Relaxed structures from a DFT study of interstitial F in GeSe2 (I-42d)

They can include metastable forms and reference structures, such as a clean host or a free molecule. Learned potentials proposed many of the starting structures, and made any amorphous part.

A periodic cell (FGe16Se32, charge -1), relaxed in r2SCAN+rVV10:
49
Lattice="-11.5864 0 0 0 -11.5864 0 -5.7932 -5.7932 9.6418" pbc="T T T"
Ge -5.746 -11.607 0.037
Ge -11.55 -11.536 0.109
Se -4.378 -4.374 1.133
Se -10.204 -4.347 1.148
Se -4.32 -10.122 1.22
Se -10.084 -10.03 1.209
Se -7.242 -7.273 1.15
Se -1.467 -7.218 1.158
Se -7.217 -1.44 1.239
F -1.608 -4.059 1.329
Se -1.466 -1.201 1.375
Ge -11.893 -3.119 2.287
Ge -5.77 -8.65 2.393
Ge -11.58 -8.613 2.366
Ge -5.809 -2.967 2.387
Se -10.209 -13.201 3.492
Se -4.289 -13.172 3.589
Se -7.23 -10.071 3.605
Se -13.022 -10.037 3.608
Se -10.142 -7.187 3.603
Se -4.327 -7.187 3.583
Se -7.228 -4.4 3.604
Se -12.821 -4.391 4.122
Ge -8.762 -2.945 4.726
Ge -8.711 -8.65 4.799
Ge -14.479 -8.625 4.817
Ge -14.478 -2.965 4.921
Se -7.29 -13.102 5.91
Se -10.163 -10.156 5.909
Se -13.1 -12.962 6.024
Se -4.367 -10.072 5.967
Se -7.236 -7.26 6.031
Se -13.057 -7.26 6.126
Se -10.093 -4.407 6.069
Se -4.377 -4.356 6.137
Ge -8.711 -11.619 7.082
Ge -14.548 -11.533 7.205
Ge -14.502 -5.803 7.305
Ge -8.627 -5.793 7.278
Se -7.196 -10.179 8.141
Se -15.973 -12.993 8.382
Se -10.159 -13.007 8.358
Se -13.07 -10.128 8.426
Se -13.005 -15.971 8.475
Se -7.189 -15.931 8.466
Se -15.936 -7.221 8.544
Se -10.072 -7.241 8.49
Ge -11.622 -11.589 9.586
Ge -5.858 -11.539 9.571

A periodic cell (FGe16Se32, charge +1), relaxed in r2SCAN+rVV10:
49
Lattice="-11.5864 0 0 0 -11.5864 0 -5.7932 -5.7932 9.6418" pbc="T T T"
Ge -5.856 -11.561 0.146
Ge -5.881 -5.855 0.17
Se -1.318 -7.034 0.87
Se -1.439 -1.688 1.037
Se -10.296 -10.204 1.318
Se -9.913 -4.365 1.276
Se -4.417 -4.361 1.254
Se -7.307 -1.469 1.28
Se -4.425 -10.115 1.365
Se -7.334 -7.215 1.451
Ge -11.688 -8.542 2.312
Ge -11.532 -3.008 2.331
Ge -5.853 -2.913 2.476
Ge -5.884 -8.696 2.577
Se -13.009 -4.435 3.536
Se -10.17 -13.11 3.592
Se -4.303 -13.086 3.571
Se -13.174 -9.955 3.551
Se -10.228 -7.229 3.636
Se -7.334 -10.154 3.758
Se -4.493 -7.2 3.822
Se -7.207 -4.316 3.819
Ge -14.41 -2.956 4.723
Ge -8.769 -14.499 4.908
Ge -8.855 -8.718 4.887
Ge -14.5 -8.529 4.92
Se -12.895 -13.024 5.779
Se -4.279 -10.51 5.97
Se -4.256 -4.298 6.035
Se -10.385 -10.084 6.092
Se -7.421 -7.252 6.075
Se -10.241 -4.371 6.061
Se -7.452 -12.946 6.167
Se -13.011 -7.226 6.162
Ge -14.269 -11.889 7.285
Ge -9.119 -11.679 7.266
Ge -8.808 -5.781 7.309
Ge -14.439 -5.699 7.316
Se -5.997 -10.132 7.55
Se -15.905 -7.162 8.428
Se -7.305 -15.942 8.467
Se -15.669 -13.293 8.515
Se -10.398 -13.172 8.531
Se -13.075 -10.258 8.477
Se -13.033 -15.871 8.569
F -8.28 -10.772 8.585
Se -10.198 -7.198 8.586
Ge -16.949 -11.557 9.462
Ge -5.873 -5.833 9.638

A periodic cell (FGe16Se32, atomic moments summing to 0.7 μB), relaxed in r2SCAN+rVV10:
49
Lattice="-11.5864 0 0 0 -11.5864 0 -5.7932 -5.7932 9.6418" pbc="T T T"
Ge -5.857 -11.605 0.096
Ge -5.925 -5.833 0.145
Se -1.324 -7.107 0.974
Se -1.37 -1.611 1.096
Se -10.162 -10.173 1.181
Se -4.439 -10.155 1.318
Se -4.457 -4.361 1.293
Se -7.314 -1.486 1.258
Se -7.333 -7.226 1.447
Se -9.941 -4.426 1.401
Ge -11.605 -8.624 2.278
Ge -11.494 -2.96 2.386
Ge -5.847 -8.694 2.548
Ge -5.874 -2.906 2.504
Se -13.059 -10.068 3.447
Se -13.037 -4.349 3.542
Se -4.38 -13.031 3.612
Se -10.187 -7.286 3.624
Se -10.126 -13.069 3.65
Se -7.282 -10.167 3.738
Se -4.357 -7.24 3.692
Se -7.225 -4.315 3.843
Ge -2.88 -2.896 4.739
Ge -14.398 -8.648 4.797
Ge -8.804 -8.754 4.881
Ge -8.735 -14.475 4.962
Se -12.978 -12.997 5.832
Se -4.252 -10.235 5.968
Se -12.971 -7.217 6.021
Se -4.266 -4.323 6.015
Se -10.348 -10.093 6.09
Se -7.375 -7.281 6.07
Se -10.215 -4.378 6.079
Se -7.433 -12.925 6.257
Ge -14.377 -11.695 7.213
Ge -14.427 -5.771 7.224
Ge -9.176 -11.73 7.307
Ge -8.773 -5.808 7.301
Se -6.218 -10.082 7.863
Se -7.264 -15.966 8.446
Se -15.895 -7.222 8.362
Se -13.029 -15.935 8.491
Se -15.672 -13.157 8.508
Se -10.541 -13.214 8.483
Se -13.063 -10.184 8.471
Se -10.169 -7.243 8.559
F -8.563 -10.877 8.758
Ge -17.058 -11.526 9.543
Ge -5.79 -5.839 9.599

A periodic cell (FGe16Se32, charge +1), relaxed in r2SCAN+rVV10:
49
Lattice="-11.5864 0 0 0 -11.5864 0 -5.7932 -5.7932 9.6418" pbc="T T T"
Ge -11.161 -5.868 0.001
Se -10.06 -10.137 1.128
Se -1.26 -7.147 1.066
Se -7.29 -1.478 1.057
Se -1.287 -1.481 1.138
Se -4.469 -10.128 1.198
Se -9.886 -4.312 1.22
Se -4.447 -4.758 1.27
Se -7.424 -7.274 1.423
Ge -11.537 -8.707 2.314
Ge -5.797 -2.762 2.321
Ge -11.441 -2.92 2.358
Ge -5.909 -8.776 2.497
Se -4.21 -13.011 3.391
Se -13.085 -10.13 3.397
Se -12.969 -4.356 3.481
Se -10.065 -13.011 3.599
Se -4.431 -7.319 3.644
Se -7.295 -10.25 3.71
Se -10.14 -7.331 3.652
Se -7.079 -4.167 3.731
Ge -2.865 -8.723 4.728
Ge -2.837 -2.912 4.665
Ge -8.619 -14.334 4.923
Ge -8.783 -8.822 4.9
Se -12.978 -13.005 5.784
Se -4.3 -10.183 5.925
Se -12.999 -7.273 5.918
Se -10.007 -4.406 5.915
Se -4.294 -4.328 5.877
Se -10.397 -10.195 5.952
Se -7.287 -7.505 6.186
Se -7.399 -12.824 6.356
Ge -14.43 -11.645 7.064
Ge -14.453 -5.8 7.074
Ge -8.64 -5.847 7.229
Ge -9.154 -11.567 7.427
Se -13.067 -15.916 8.303
Se -15.72 -13.16 8.34
Se -15.912 -7.215 8.283
Se -7.215 -15.954 8.408
Se -10.449 -13.301 8.358
F -6.192 -10.645 8.397
Se -13.04 -10.254 8.401
Se -10.185 -7.186 8.43
Se -8.528 -10.117 9.336
Ge -11.658 -17.325 9.555
Ge -11.848 -11.893 9.587
Ge -17.289 -5.784 9.562

A periodic cell (FGe16Se32, charge +1), relaxed in r2SCAN+rVV10:
49
Lattice="-11.5864 0 0 0 -11.5864 0 -5.7932 -5.7932 9.6418" pbc="T T T"
F -11.172 -4.848 0.919
Se -10.137 -10.152 1.139
Se -4.441 -10.082 1.061
Se -1.645 -7.41 1.121
Se -7.305 -1.376 1.12
Se -7.341 -7.221 1.175
Se -1.056 -1.73 1.235
Se -4.469 -4.344 1.284
Se -9.19 -4.309 2.106
Ge -11.699 -8.81 2.312
Ge -5.881 -8.698 2.328
Ge -5.764 -2.681 2.325
Ge -11.122 -2.844 2.683
Se -13.146 -10.251 3.515
Se -7.328 -10.131 3.545
Se -10.298 -7.313 3.489
Se -4.413 -7.302 3.546
Se -4.275 -12.931 3.55
Se -12.824 -4.268 3.633
Se -7.429 -4.016 3.64
Se -10.141 -12.76 3.998
Ge -2.965 -8.761 4.72
Ge -8.762 -8.649 4.712
Ge -14.4 -2.851 4.72
Ge -8.794 -14.248 5.185
Se -4.33 -4.317 5.813
Se -13.086 -7.28 5.855
Se -7.305 -7.18 5.869
Se -4.435 -10.157 5.963
Se -10.216 -9.998 6.009
Se -13.096 -12.981 6.057
Se -10.161 -4.311 6.158
Se -7.235 -12.924 6.278
Ge -14.535 -5.832 7.042
Ge -14.574 -11.536 7.212
Ge -8.708 -5.861 7.237
Ge -8.806 -11.408 7.253
Se -13.128 -15.96 8.276
Se -15.931 -7.286 8.275
Se -10.211 -12.891 8.45
Se -13.141 -10.067 8.408
Se -7.318 -10.055 8.44
Se -10.208 -7.269 8.412
Se -7.255 -16.08 8.493
Se -15.913 -13.029 8.498
Ge -6.118 -11.829 9.412
Ge -11.659 -5.752 9.522
Ge -11.724 -11.509 9.641
Ge -17.287 -5.893 9.602

A periodic cell (FGe16Se32, atomic moments summing to 0.7 μB), relaxed in r2SCAN+rVV10:
49
Lattice="-11.5864 0 0 0 -11.5864 0 -5.7932 -5.7932 9.6418" pbc="T T T"
Ge -5.751 -11.57 0.06
Ge -5.637 -5.73 0.065
Se -10.283 -4.472 0.962
Se -10.261 -9.996 1.095
Se -4.273 -10.116 1.214
Se -7.104 -7.203 1.22
Se -1.444 -1.435 1.165
Se -7.162 -1.448 1.282
Se -1.668 -7.114 1.43
Se -4.231 -4.353 1.388
Ge -11.588 -2.974 2.276
Ge -5.714 -8.676 2.435
Ge -11.704 -8.616 2.372
Ge -5.737 -2.904 2.495
Se -10.121 -13.107 3.435
Se -7.22 -10.126 3.531
Se -10.147 -7.229 3.515
Se -13.011 -4.304 3.64
Se -4.321 -13.006 3.698
Se -13.047 -10.095 3.654
Se -7.216 -4.359 3.655
Se -4.39 -7.285 3.811
Ge -8.703 -8.686 4.69
Ge -8.751 -2.938 4.756
Ge -14.408 -14.414 4.872
Ge -14.469 -8.702 4.942
Se -10.169 -10.198 5.77
Se -7.307 -12.932 5.901
Se -7.321 -7.274 5.991
Se -10.194 -4.36 5.982
Se -4.249 -4.322 6.044
Se -12.854 -13.103 6.098
Se -13.005 -7.209 6.066
Se -4.182 -10.247 6.228
Ge -8.771 -11.491 7.16
Ge -8.757 -5.82 7.189
Ge -14.01 -11.424 7.278
Ge -14.439 -5.769 7.297
Se -5.365 -13.131 7.9
Se -7.288 -15.952 8.326
Se -10.077 -12.999 8.427
Se -12.591 -9.93 8.389
Se -15.924 -7.214 8.448
Se -10.168 -7.236 8.446
Se -13.028 -15.922 8.547
Se -7.487 -10.022 8.454
F -14.608 -12.199 8.771
Ge -6.135 -11.651 9.535
Ge -5.834 -5.757 9.579

A periodic cell (FGe16Se32, atomic moments summing to 0.7 μB), relaxed in r2SCAN+rVV10:
49
Lattice="-11.5864 0 0 0 -11.5864 0 -5.7932 -5.7932 9.6418" pbc="T T T"
Ge -5.769 -5.832 0.008
Ge -5.706 -11.49 0.051
Se -10.289 -10.265 1.045
Se -1.466 -7.258 1.142
Se -1.597 -1.522 1.089
Se -7.208 -7.271 1.223
Se -4.33 -4.358 1.195
Se -10.214 -4.337 1.166
Se -4.316 -10.162 1.419
Se -7.171 -1.319 1.351
Ge -11.595 -8.715 2.322
Ge -11.64 -2.837 2.334
Ge -5.807 -8.685 2.511
Ge -5.759 -2.952 2.45
Se -10.137 -13.01 3.498
Se -10.107 -7.274 3.463
Se -13.024 -10.118 3.587
Se -7.273 -4.378 3.576
Se -13.028 -4.307 3.576
Se -4.367 -13.129 3.748
Se -7.286 -10.128 3.674
Se -4.36 -7.224 3.682
Ge -8.742 -2.907 4.724
Ge -8.773 -8.683 4.813
Ge -14.409 -8.633 4.826
Ge -14.472 -2.981 4.924
Se -12.856 -7.151 5.801
Se -10.243 -4.349 5.847
Se -7.326 -13.027 5.936
Se -13.035 -13.026 6.036
Se -10.217 -10.111 6.043
Se -7.363 -7.212 6.01
Se -4.269 -10.029 6.088
Se -4.206 -4.481 6.214
Ge -14.469 -11.564 7.248
Ge -8.746 -11.585 7.178
Ge -8.842 -5.742 7.162
Ge -14.175 -5.867 7.327
F -5.622 -6.286 8.043
Se -7.258 -10.153 8.343
Se -12.806 -15.83 8.396
Se -10.124 -13.052 8.431
Se -15.932 -13.018 8.414
Se -10.201 -7.218 8.437
Se -7.72 -15.728 8.496
Se -13.004 -10.164 8.487
Se -14.93 -7.335 8.983
Ge -6.239 -17.194 9.587
Ge -5.833 -11.587 9.576

A periodic cell (FGe16Se32, charge -1), relaxed in r2SCAN+rVV10:
49
Lattice="-11.5864 0 0 0 -11.5864 0 -5.7932 -5.7932 9.6418" pbc="T T T"
Ge -11.561 -5.756 0.01
Ge -5.869 -5.703 0.049
Se -7.321 -1.541 0.762
Se -10.089 -10.152 1.218
Se -4.462 -10.149 1.169
Se -7.314 -7.244 1.174
Se -1.397 -7.246 1.187
Se -10.095 -4.33 1.211
Se -1.349 -1.462 1.202
Se -4.546 -4.23 1.259
Ge -11.558 -8.705 2.393
Ge -5.865 -8.66 2.38
Ge -11.524 -2.903 2.455
Ge -6.045 -2.596 2.515
Se -4.173 -12.981 3.434
Se -4.338 -7.241 3.519
F -7.079 -12.981 3.575
Se -13.037 -10.135 3.581
Se -7.24 -10.114 3.643
Se -10.155 -7.252 3.632
Se -12.997 -4.37 3.586
Se -7.232 -4.316 3.636
Se -10.129 -13.021 3.661
Ge -2.899 -2.893 4.697
Ge -8.592 -14.405 4.849
Ge -8.68 -8.667 4.833
Ge -2.938 -8.702 4.756
Se -4.378 -10.16 5.942
Se -4.363 -4.316 5.902
Se -13.074 -13.041 5.961
Se -10.101 -10.138 6.044
Se -13.084 -7.255 5.966
Se -7.231 -7.228 6.016
Se -10.079 -4.311 6.033
Se -7.273 -13.122 6.379
Ge -14.506 -5.748 7.122
Ge -14.507 -11.595 7.157
Ge -8.654 -5.745 7.222
Ge -8.729 -11.566 7.353
Se -13.048 -15.892 8.296
Se -15.942 -7.197 8.324
Se -15.936 -13.001 8.426
Se -13.098 -10.142 8.357
Se -10.086 -7.193 8.409
Se -7.194 -15.931 8.476
Se -10.228 -12.971 8.517
Se -7.258 -10.106 8.511
Ge -11.641 -5.777 9.513
Ge -17.325 -5.796 9.636

A periodic cell (FGe16Se32, charge -1), relaxed in r2SCAN+rVV10:
49
Lattice="-11.5864 0 0 0 -11.5864 0 -5.7932 -5.7932 9.6418" pbc="T T T"
Ge -11.589 -5.918 0.02
Ge -5.466 -6.005 0.086
Se -4.376 -3.979 0.901
F -4.083 -6.785 1.027
Se -10.191 -4.36 1.147
Se -1.466 -1.444 1.136
Se -4.303 -10.102 1.201
Se -7.131 -7.246 1.242
Se -7.308 -1.265 1.16
Se -10.122 -10.198 1.262
Se -1.413 -7.33 1.296
Ge -5.863 -2.803 2.242
Ge -11.654 -2.937 2.35
Ge -11.531 -8.733 2.482
Ge -5.715 -8.673 2.471
Se -7.246 -4.322 3.431
Se -10.187 -13.074 3.529
Se -4.411 -13.019 3.54
Se -13.13 -4.366 3.529
Se -10.076 -7.249 3.612
Se -12.971 -10.156 3.73
Se -7.182 -10.098 3.663
Se -4.322 -7.309 3.84
Ge -8.666 -2.896 4.677
Ge -2.994 -2.904 4.721
Ge -8.607 -8.633 4.853
Ge -14.456 -8.761 4.966
Se -13.129 -13.104 5.949
Se -7.212 -13.039 5.858
Se -10.075 -4.376 5.868
Se -10.056 -10.084 6.011
Se -4.362 -4.394 5.965
Se -4.32 -10.22 6.129
Se -13.012 -7.285 6.136
Se -7.177 -7.176 6.064
Ge -8.692 -11.68 7.119
Ge -14.463 -5.755 7.222
Ge -8.65 -5.707 7.2
Ge -14.456 -11.668 7.322
Se -10.35 -13.105 7.905
Se -7.218 -15.86 8.435
Se -13.026 -15.846 8.379
Se -15.954 -13.15 8.449
Se -15.919 -7.191 8.433
Se -10.122 -7.11 8.404
Se -12.981 -10.339 8.53
Se -7.285 -10.312 8.454
Ge -11.584 -17.268 9.624
Ge -5.796 -17.347 9.631

A periodic cell (FGe32Se64, charge -1), relaxed in r2SCAN+rVV10:
97
Lattice="0 -11.5864 -9.6418 -11.5864 0 -9.6418 11.5864 0 -9.6418" pbc="T T T"
Ge 0.02 -8.684 -26.49
Se -1.452 -10.145 -25.334
Ge 2.908 -8.692 -24.073
Se -1.497 -7.264 -22.953
Se -4.381 -10.128 -22.908
Se 1.457 -10.15 -22.9
Ge -8.694 -11.584 -21.682
Ge -2.921 -11.529 -21.67
Ge 2.873 -5.812 -21.683
Se -1.338 -4.371 -20.766
Se 4.335 -10.176 -20.49
Se -7.241 -10.142 -20.484
Se -1.473 -10.095 -20.452
Se 1.422 -7.255 -20.519
Se -4.326 -7.214 -20.505
Ge -0.006 -11.557 -19.296
Ge -5.784 -5.808 -19.267
Ge -0.013 -5.756 -19.329
Ge 5.757 -5.801 -19.255
Ge -5.815 -11.57 -19.239
Ge -11.535 -11.547 -19.211
Se 7.206 -10.178 -18.066
Se -4.363 -10.113 -18.057
Se 1.433 -10.132 -18.069
Se -10.084 -10.035 -18.094
Se -7.221 -7.261 -18.062
Se 4.311 -7.26 -18.075
Se -1.446 -7.221 -18.109
Se -4.332 -4.393 -18.07
Se 1.427 -4.339 -18.109
F -1.553 -4.081 -17.961
Se -1.444 -1.221 -17.947
Ge -0.285 -3.128 -16.984
Ge 5.761 -8.711 -16.891
Ge -0.007 -8.649 -16.901
Ge -5.763 -2.938 -16.879
Ge -5.774 -8.667 -16.824
Ge 5.757 -2.892 -16.845
Se 1.343 -1.574 -15.777
Se -1.436 -10.092 -15.669
Se 4.323 -10.142 -15.672
Se 7.223 -7.287 -15.696
Se 1.436 -7.235 -15.653
Se -7.221 -4.342 -15.652
Se -4.276 -1.531 -15.681
Se -7.219 -10.118 -15.631
Se -10.131 -7.249 -15.621
Se -4.318 -7.22 -15.635
Se 4.348 -4.335 -15.624
Se -1.274 -4.389 -15.162
Ge 2.885 -8.689 -14.467
Ge 8.673 -8.724 -14.488
Ge -8.657 -2.893 -14.453
Ge 2.813 -2.868 -14.527
Ge -2.889 -8.683 -14.435
Ge -2.901 -2.947 -14.352
Se 4.338 -7.266 -13.254
Se 1.467 -4.38 -13.261
Se 7.23 -4.348 -13.332
Se 4.303 -1.489 -13.272
Se -4.317 -10.152 -13.24
Se 1.453 -10.132 -13.246
Se -1.467 -7.269 -13.173
Se -7.243 -7.237 -13.236
Se -10.112 -4.31 -13.244
Se -7.234 -1.429 -13.246
Se -1.506 -1.406 -13.203
Se -4.374 -4.336 -13.117
Ge 2.927 -5.777 -12.059
Ge 8.68 -5.785 -12.124
Ge 2.895 -0.024 -12.073
Ge -2.865 -11.582 -12.021
Ge -2.914 -5.811 -11.983
Se 7.25 -1.454 -10.867
Se 1.421 -1.429 -10.858
Se -1.403 -10.143 -10.835
Se -4.35 -7.246 -10.767
Se 1.492 -7.216 -10.828
Se -7.278 -4.371 -10.821
Se -1.445 -4.37 -10.806
Se 4.381 -4.367 -10.842
Se -10.136 -1.421 -10.813
Se -4.354 -1.389 -10.812
Ge 5.79 -0.034 -9.658
Ge 0.036 -5.789 -9.621
Se -1.409 -7.215 -8.4
Se -4.397 -4.326 -8.435
Se 1.466 -4.323 -8.427
Se 4.376 -1.468 -8.41
Se -7.262 -1.419 -8.389
Se -1.419 -1.429 -8.428
Ge 0.022 -2.878 -7.227
Se -1.441 -4.309 -6.037
Se 1.474 -1.451 -6.012
Se -4.353 -1.441 -6.039
Ge -2.901 -2.875 -4.838
Se -1.453 -1.43 -3.636

A periodic cell (FGe32Se64, charge +1), relaxed in r2SCAN+rVV10:
97
Lattice="0 -11.5864 -9.6418 -11.5864 0 -9.6418 11.5864 0 -9.6418" pbc="T T T"
Ge -0.03 -8.743 -26.516
Se -1.441 -10.148 -25.241
Ge 2.937 -8.796 -24.15
Ge -2.892 -8.708 -24.041
Se -4.345 -10.182 -22.894
Se 1.489 -10.162 -22.88
Se -1.558 -7.16 -22.785
Ge 3.2 -6.049 -21.636
Se -0.17 -4.339 -21.446
Se -1.462 -10.186 -20.511
Se 4.364 -10.161 -20.474
Se -7.213 -10.078 -20.482
Se -4.639 -7.335 -20.533
Se 1.807 -7.436 -20.38
F -2.464 -4.981 -20.377
Ge 0.449 -5.736 -19.489
Ge 5.804 -11.581 -19.243
Se -1.29 -7.015 -18.444
Se -1.422 -1.643 -18.255
Se -10.202 -10.213 -18.082
Se -4.36 -10.156 -18.118
Se 1.413 -10.118 -18.104
Se -4.448 -4.381 -18.072
Se 7.255 -10.153 -18.033
Se -7.317 -7.249 -17.995
Se 4.442 -7.209 -18.033
Se 1.658 -4.321 -18.027
Ge -0.018 -8.528 -17.057
Ge -5.793 -8.708 -16.909
Ge 0.05 -2.953 -16.937
Ge 5.833 -8.694 -16.829
Se -1.456 -9.992 -15.867
Se -4.321 -7.234 -15.771
Se 1.439 -7.167 -15.779
Se -1.442 -4.376 -15.758
Se -7.206 -10.208 -15.733
Se 4.302 -10.095 -15.686
Se -10.118 -7.344 -15.68
Se 4.341 -4.325 -15.663
Se -4.351 -1.495 -15.666
Se 1.42 -1.468 -15.691
Se 7.265 -7.263 -15.606
Se -7.332 -4.296 -15.599
Ge -2.883 -8.649 -14.529
Ge 2.827 -8.636 -14.539
Ge -2.857 -2.937 -14.51
Ge 2.867 -2.896 -14.467
Ge 8.663 -2.877 -14.451
Se -7.087 -7.331 -13.449
Se -10.019 -4.744 -13.355
Se -4.333 -10.092 -13.319
Se 1.418 -10.099 -13.315
Se -1.426 -7.253 -13.289
Se 4.253 -7.214 -13.3
Se -4.292 -4.378 -13.29
Se 1.397 -4.322 -13.272
Se -1.442 -1.479 -13.288
Se 4.325 -1.473 -13.255
Se 7.129 -4.239 -13.246
Se -7.241 -1.39 -13.211
Ge -2.94 -11.537 -12.062
Ge 2.901 -11.456 -12.066
Ge 8.337 -5.883 -12.084
Ge -2.858 -5.815 -12.067
Ge 2.819 -5.784 -12.066
Ge -2.899 -0.056 -12.071
Ge 2.915 -0.03 -12.021
Se -1.459 -10.141 -10.852
Se -7.139 -4.403 -10.884
Se -4.367 -1.468 -10.868
Se -10.085 -1.382 -10.921
Se -4.3 -7.255 -10.849
Se 1.418 -7.24 -10.827
Se -1.45 -4.369 -10.826
Se 4.247 -4.346 -10.834
Se 1.455 -1.458 -10.819
Se 7.235 -1.415 -10.842
Ge -5.806 -0.01 -9.672
Ge 11.547 -0.05 -9.694
Ge -5.678 -5.8 -9.6
Ge -0.019 -5.808 -9.607
Ge 5.651 -5.805 -9.618
Ge -0.009 -0.014 -9.647
Se -7.246 -1.491 -8.504
Se -1.457 -7.248 -8.389
Se 1.42 -4.357 -8.388
Se -4.299 -4.309 -8.4
Se -1.452 -1.446 -8.413
Se 4.334 -1.434 -8.41
Ge -5.806 -2.888 -7.238
Ge -0.032 -2.91 -7.209
Ge 5.754 -2.9 -7.212
Se -1.443 -4.342 -5.951
Se -4.353 -1.446 -6.043
Se 1.344 -1.428 -5.939
Ge 2.89 -2.76 -4.774
Se -1.503 -1.367 -3.663

A periodic cell (FGe32Se64, atomic moments summing to 0.7 μB), relaxed in r2SCAN+rVV10:
97
Lattice="0 -11.5864 -9.6418 -11.5864 0 -9.6418 11.5864 0 -9.6418" pbc="T T T"
Ge -0.011 -8.728 -26.514
Se -1.439 -10.134 -25.255
Ge 2.907 -8.723 -24.104
Ge -2.865 -8.681 -24.043
Se -4.336 -10.154 -22.909
Se 1.475 -10.142 -22.863
Se -1.557 -7.119 -22.767
Se -0.455 -4.243 -21.064
Se -4.782 -7.417 -20.607
Se -1.473 -10.173 -20.492
Se -7.24 -10.113 -20.484
Se 4.376 -10.142 -20.484
Se 1.723 -7.298 -20.41
F -2.772 -5.157 -20.226
Ge 0.291 -5.699 -19.395
Ge 5.82 -11.571 -19.267
Ge 0 -0.05 -19.312
Se -1.368 -7.077 -18.325
Se -1.399 -1.573 -18.158
Se -10.166 -10.187 -18.077
Se -4.373 -10.157 -18.074
Se 1.411 -10.097 -18.112
Se 7.261 -10.13 -18.054
Se 4.407 -7.218 -18.065
Se -4.401 -4.387 -18.103
Se -7.313 -7.24 -17.967
Se 1.62 -4.405 -17.898
Ge -0.052 -8.574 -17.017
Ge -5.809 -8.705 -16.869
Ge 5.825 -8.675 -16.854
Ge 0.075 -2.936 -16.892
Se -1.452 -10.051 -15.792
Se 1.424 -7.219 -15.757
Se -7.244 -10.162 -15.674
Se 4.329 -10.104 -15.699
Se -4.324 -7.253 -15.721
Se -7.24 -4.303 -15.675
Se -1.429 -4.343 -15.704
Se -4.315 -1.476 -15.699
Se -10.181 -7.295 -15.625
Se 7.27 -7.258 -15.62
Se 4.36 -4.314 -15.643
Se 1.434 -1.45 -15.635
Ge -2.884 -8.679 -14.498
Ge 2.822 -8.684 -14.538
Ge -2.864 -2.91 -14.489
Ge 2.892 -2.885 -14.444
Ge 8.685 -2.919 -14.45
Se -7.161 -7.267 -13.368
Se -10.038 -4.473 -13.356
Se -4.325 -10.127 -13.291
Se 1.423 -10.142 -13.302
Se -1.435 -7.25 -13.28
Se 4.245 -7.242 -13.324
Se -4.311 -4.353 -13.287
Se 1.416 -4.326 -13.274
Se -1.445 -1.455 -13.262
Se -7.224 -1.387 -13.278
Se 7.125 -4.253 -13.25
Se 4.346 -1.458 -13.233
Ge -2.903 -11.578 -12.068
Ge 2.906 -11.527 -12.077
Ge 8.258 -5.958 -12.083
Ge -8.536 -5.862 -12.063
Ge -2.877 -5.803 -12.077
Ge 2.835 -5.796 -12.076
Ge -2.908 -0.03 -12.06
Ge 2.918 -0.004 -12.025
Se -1.435 -10.172 -10.856
Se -4.327 -7.235 -10.866
Se 1.418 -7.249 -10.853
Se -7.154 -4.347 -10.896
Se -10.098 -1.424 -10.909
Se -4.37 -1.448 -10.855
Se -1.448 -4.375 -10.837
Se 4.254 -4.367 -10.827
Se 1.459 -1.44 -10.829
Se 7.259 -1.427 -10.835
Ge -5.814 -0.003 -9.65
Ge -5.739 -5.781 -9.638
Ge -0.01 -5.813 -9.622
Ge 5.672 -5.826 -9.614
Ge -0.004 -0.003 -9.644
Se -7.247 -1.473 -8.463
Se -1.451 -7.264 -8.418
Se 1.43 -4.363 -8.412
Se -4.322 -4.333 -8.415
Se -1.446 -1.451 -8.433
Se 4.369 -1.428 -8.433
Ge 5.806 -2.902 -7.253
Ge -5.793 -2.891 -7.237
Ge -0.013 -2.906 -7.226
Se -1.433 -4.353 -5.991
Se -4.328 -1.471 -6.032
Se 1.421 -1.453 -6.014
Ge 2.94 -2.836 -4.834
Se -1.468 -1.412 -3.671

A periodic cell (FGe16Se32, charge -1), relaxed in r2SCAN+rVV10:
49
Lattice="-11.5864 0 0 0 -11.5864 0 -5.7932 -5.7932 9.6418" pbc="T T T"
Ge -5.827 -0.011 0.015
Ge -5.762 -5.829 0.142
Ge -11.576 -5.723 0.188
Se -4.396 -10.177 1.226
Se -10.206 -10.129 1.187
F -1.594 -9.755 1.231
Se -7.242 -1.486 1.218
Se -1.447 -1.395 1.184
Se -7.239 -7.246 1.342
Se -4.336 -4.344 1.327
Se -10.088 -4.204 1.254
Se -1.466 -6.906 1.543
Ge -11.923 -8.919 2.314
Ge -11.569 -2.779 2.421
Ge -5.833 -8.779 2.487
Ge -5.776 -2.85 2.484
Se -10.234 -7.457 3.555
Se -4.342 -12.957 3.668
Se -10.132 -12.95 3.673
Se -7.245 -10.238 3.687
Se -4.328 -7.372 3.677
Se -7.236 -4.27 3.692
Se -13.017 -4.195 3.664
Se -12.889 -10.211 4.097
Ge -8.791 -8.789 4.797
Ge -14.464 -14.381 4.887
Ge -8.729 -14.443 4.872
Ge -14.477 -8.754 4.968
Se -7.323 -7.353 5.972
Se -10.176 -4.373 5.978
Se -4.33 -4.273 6.022
Se -7.274 -13.048 6.118
Se -13.081 -7.177 6.066
Se -13.058 -13.029 6.223
Se -10.134 -10.217 6.16
Se -4.356 -10.134 6.224
Ge -8.715 -5.844 7.138
Ge -14.508 -5.735 7.258
Ge -14.513 -11.594 7.412
Ge -8.668 -11.594 7.378
Se -7.159 -15.987 8.118
Se -15.929 -7.211 8.42
Se -10.144 -7.22 8.445
Se -13.047 -15.915 8.492
Se -7.207 -10.133 8.524
Se -10.068 -13.059 8.617
Se -15.965 -13.016 8.635
Se -13.007 -10.18 8.58
Ge -5.826 -17.329 9.575
